Relaxed structures: MgZn2

In MgZn2, every Mg atom was replaced by Ti or Pb. Each began in the structure of MgZn2, and the atoms and the lattice relaxed within its symmetry.

TiZn2 (P63/mmc), relaxed in PBEsol (Quantum ESPRESSO):
{"group": "P6_3/mmc", "cell": {"a": 4.978, "c": 8.012}, "sites": [["Ti", "4f", "1/3", "2/3", 0.0665], ["Zn", "2a", 0, 0, 0], ["Zn", "6h", 0.1721, 0.3442, 0.75]]}

PbZn2 (P63/mmc), relaxed in PBEsol (Quantum ESPRESSO):
{"group": "P6_3/mmc", "cell": {"a": 5.382, "c": 9.261}, "sites": [["Pb", "4f", "1/3", "2/3", 0.0705], ["Zn", "2a", 0, 0, 0], ["Zn", "6h", 0.168, 0.336, 0.75]]}

TiZn2 (P63/mmc), held on the lattice of MgZn2, relaxed in PBEsol (Quantum ESPRESSO):
{"group": "P6_3/mmc", "cell": {"a": 5.13, "c": 8.316}, "sites": [["Ti", "4f", "1/3", "2/3", 0.0679], ["Zn", "2a", 0, 0, 0], ["Zn", "6h", 0.1723, 0.3446, 0.75]]}
